Relaxed structures: Y8ZnAl2

Films of Y8ZnAl2 were cut with (010) or (100) faces. Each has the bulk's composition, and bare surfaces. Indices refer to the conventional cell of the ordered crystal (C2/m). The in-plane lattice was held at the bulk's, and all atoms relaxed.

Y8ZnAl2 (C2/m), relaxed in PBEsol:
{"group": "C2/m", "cell": {"a": 18.103, "b": 5.04, "c": 6.632, "beta": 104.18}, "sites": [["Al", "4i", 0.1867, 0.5, 0.7402], ["Y", "4i", 0.0205, 0.5, 0.7741], ["Y", "4i", 0.0941, 0, 0.4609], ["Y", "4i", 0.1559, 0, 0.9671], ["Y", "4i", 0.2051, 0.5, 0.2978], ["Zn", "2a", 0, 0, 0]]}

The (010) surface of Y8ZnAl2 (C2/m), 7.6 Å film, relaxed in r2SCAN:
33
Lattice="18.0075 0.0873 0 -0.8094 6.6954 0 0 0 18.0366" pbc="T T F"
Y 5.868 2.159 6.288
Y 11.331 4.624 6.289
Y 14.237 0.673 6.504
Y 0.227 1.673 6.538
Y 16.973 5.11 6.538
Y 2.963 6.11 6.504
Al 2.966 3.018 6.597
Zn 8.6 3.391 6.558
Al 14.235 3.765 6.596
Y 10.633 0.993 6.699
Y 6.566 5.789 6.7
Zn 0.001 0 9.018
Al 5.54 0.383 9.018
Y 2.61 1.249 9.018
Y 8.242 1.746 9.018
Y 16.086 2.546 9.018
Y 12.379 2.852 9.018
Y 4.821 3.93 9.019
Y 1.114 4.236 9.018
Y 8.958 5.036 9.018
Y 14.591 5.533 9.018
Al 11.66 6.399 9.019
Y 10.634 0.993 11.337
Y 6.568 5.789 11.338
Al 2.966 3.017 11.44
Al 14.235 3.764 11.44
Y 14.238 0.672 11.533
Y 0.227 1.672 11.499
Zn 8.601 3.391 11.479
Y 16.973 5.109 11.499
Y 2.964 6.109 11.533
Y 5.869 2.158 11.748
Y 11.332 4.623 11.749

The (010) surface of Y8ZnAl2 (C2/m), 7.6 Å film, relaxed in PBEsol:
33
Lattice="17.7037 0.0018 0 -0.827 6.5766 0 0 0 18.0366" pbc="T T F"
Y 5.773 2.11 6.315
Y 11.106 4.467 6.312
Y 14.009 0.554 6.572
Y 0.193 1.658 6.584
Al 2.921 2.969 6.611
Zn 8.44 3.29 6.597
Al 13.96 3.61 6.608
Y 16.689 4.92 6.584
Y 2.869 6.025 6.575
Y 10.465 0.925 6.698
Y 6.412 5.652 6.7
Zn 0.001 0 9.018
Al 5.437 0.36 9.02
Y 2.55 1.254 9.02
Y 8.144 1.637 9.018
Y 15.785 2.413 9.017
Y 12.084 2.739 9.017
Y 4.794 3.839 9.02
Y 1.094 4.165 9.02
Y 8.735 4.941 9.018
Y 14.329 5.324 9.016
Al 11.442 6.218 9.017
Y 10.467 0.926 11.337
Y 6.414 5.653 11.339
Al 2.919 2.968 11.429
Zn 8.439 3.288 11.44
Al 13.958 3.609 11.425
Y 14.01 0.553 11.462
Y 0.19 1.658 11.453
Y 16.686 4.92 11.453
Y 2.87 6.024 11.465
Y 5.772 2.11 11.724
Y 11.106 4.468 11.722

The (100) surface of Y8ZnAl2 (C2/m), 8.8 Å film, relaxed in r2SCAN:
11
Lattice="6.7441 0.0003 0 -0.0002 5.0915 0 0 0 20.222" pbc="T T F"
Y 3.711 5.09 6.689
Al 0.763 5.09 7.147
Y 5.774 2.544 7.406
Y 2.136 2.544 8.294
Y 6.066 5.09 9.776
Zn 4.499 2.544 10.111
Y 2.932 5.09 10.446
Y 0.118 2.544 11.928
Y 3.225 2.544 12.816
Al 1.491 5.09 13.075
Y 5.287 5.09 13.533

The (100) surface of Y8ZnAl2 (C2/m), 8.8 Å film, relaxed in PBEsol:
11
Lattice="6.6284 0.0004 0 -0.0002 5.0394 0 0 0 20.222" pbc="T T F"
Y 3.602 5.038 6.853
Al 0.648 5.038 7.077
Y 5.586 2.518 7.395
Y 1.993 2.518 8.399
Y 5.982 5.038 9.735
Zn 4.422 2.518 10.111
Y 2.862 5.038 10.487
Y 0.222 2.518 11.823
Y 3.258 2.518 12.827
Al 1.568 5.038 13.145
Y 5.242 5.038 13.369
